Relaxed structures: Cd4SSe3

The amount of As in Cd4SSe3 was varied, by putting it in place of one Se atom (site 3 of 3) in cells of 32 and 16 atoms. In each cell the atoms and the lattice relaxed.

As substituting for Se (site 3 of 3) in Cd4SSe3 (Pm), 8.33% As, relaxed in PBEsol (GPAW):
32
Lattice="-6.9607 0 7.3916 6.9669 0 7.3974 -6.9638 8.4103 -0.0029" pbc="T T T"
Cd 0.045 0 1.202
Se -2.616 4.26 1.215
Cd -3.419 2.117 2.519
Se -6.1 6.295 2.509
Cd -3.464 6.395 2.557
S -2.634 2.096 4.912
Cd -0.112 2.077 4.948
S -9.598 6.315 4.909
Cd -7.076 6.333 4.945
S -2.629 6.285 4.947
Cd 3.543 0 6.09
Se -6.092 4.21 6.139
Cd -3.451 4.179 6.103
Se 0.872 4.2 6.142
Cd -3.441 0 6.151
Se 0.91 0 6.164
As -2.605 0 8.581
Cd -0.053 0 8.626
Se 4.379 0 8.596
Se -2.613 4.15 8.609
Cd -6.949 4.224 8.611
Cd 0.014 4.186 8.614
Se -6.097 2.115 9.904
Se 0.921 2.096 9.89
Se -6.043 6.314 9.887
Cd -3.416 6.293 9.913
Cd -3.461 2.015 9.952
S -2.626 2.125 12.342
Cd -0.102 2.112 12.304
Cd -7.066 6.298 12.301
Se 0.865 0 13.509
Cd -3.448 4.231 13.497

As substituting for Se (site 3 of 3) in Cd4SSe3 (Pm), 16.7% As, relaxed in PBEsol (GPAW):
16
Lattice="-6.9799 4.1773 -0.0145 6.9799 4.1773 0.0145 -0.0155 -4.1773 -7.4101" pbc="T T T"
As -2.616 0 -6.248
Cd -0.052 0 -6.189
Se 4.35 0 -6.18
Cd 0.005 4.177 -6.182
Se 0.89 -2.08 -4.892
Cd -3.457 2.025 -4.876
Se 0.89 2.08 -4.892
Cd 3.523 2.153 -4.861
S -2.644 2.107 -2.486
Cd -0.12 2.118 -2.471
S 4.336 2.07 -2.471
Cd -0.12 6.237 -2.471
Se 0.838 0 -1.261
Cd -3.494 4.177 -1.256
Cd 3.561 4.177 -1.296
Se 0.917 4.177 -1.233
